Relaxed structures: Ge

One point defect at a time was put into pure Ge: Ge vacancy; Ge interstitial; Cu interstitial. The perfect cell has 48 atoms. Its lattice was held, and the atoms relaxed.

A neutral Ge vacancy in Ge (P63/mmc), 48-atom cell, relaxed in PBEsol:
{"group": "R3", "cell": {"a": 13.854, "c": 19.779}, "sites": [["Ge", "3a", 0, 0, 0.1886], ["Ge", "3a", 0, 0, 0.3133], ["Ge", "3a", 0, 0, 0.5193], ["Ge", "3a", 0, 0, 0.6433], ["Ge", "3a", 0, 0, 0.9542], ["Ge", "9b", 0.0001, 0.5006, 0.8552], ["Ge", "9b", 0.0002, 0.8318, 0.354], ["Ge", "9b", 0.0005, 0.8357, 0.6914], ["Ge", "9b", 0.0006, 0.3336, 0.48], ["Ge", "9b", 0.0008, 0.335, 0.688], ["Ge", "9b", 0.0024, 0.8311, 0.4786], ["Ge", "9b", 0.0025, 0.5025, 0.6452], ["Ge", "9b", 0.009, 0.5056, 0.5201], ["Ge", "9b", 0.1379, 0.1377, 0.8175], ["Ge", "9b", 0.1592, 0.1585, 0.0188], ["Ge", "9b", 0.166, 0.6687, 0.811], ["Ge", "9b", 0.1663, 0.8323, 0.6472], ["Ge", "9b", 0.1673, 0.3356, 0.3137], ["Ge", "9b", 0.17, 0.8282, 0.5217]]}

A neutral Ge interstitial in Ge (P63/mmc), 48-atom cell, spin-polarized, relaxed in PBEsol:
{"group": "R32", "cell": {"a": 13.854, "c": 19.779}, "sites": [["Ge", "3a", 0, 0, 0], ["Ge", "18f", 0.0001, 0.8349, 0.2702], ["Ge", "18f", 0.0002, 0.1669, 0.2287], ["Ge", "18f", 0.0003, 0.1688, 0.1037], ["Ge", "18f", 0.0003, 0.8273, 0.9363], ["Ge", "18f", 0.0005, 0.3352, 0.0624], ["Ge", "18f", 0.0009, 0.1667, 0.5625], ["Ge", "18f", 0.001, 0.8359, 0.3946], ["Ge", "18f", 0.0012, 0.6609, 0.1047]]}

A neutral Cu interstitial in Ge (P63/mmc), 48-atom cell, relaxed in PBEsol:
{"group": "R32", "cell": {"a": 13.854, "c": 19.779}, "sites": [["Cu", "3a", 0, 0, 0], ["Ge", "18f", 0, 0.1668, 0.2303], ["Ge", "18f", 0, 0.333, 0.3955], ["Ge", "18f", 0.0001, 0.8335, 0.2716], ["Ge", "18f", 0.0002, 0.666, 0.8957], ["Ge", "18f", 0.0002, 0.168, 0.8941], ["Ge", "18f", 0.0002, 0.8347, 0.0632], ["Ge", "18f", 0.0006, 0.1669, 0.5623], ["Ge", "18f", 0.0008, 0.8339, 0.3959]]}
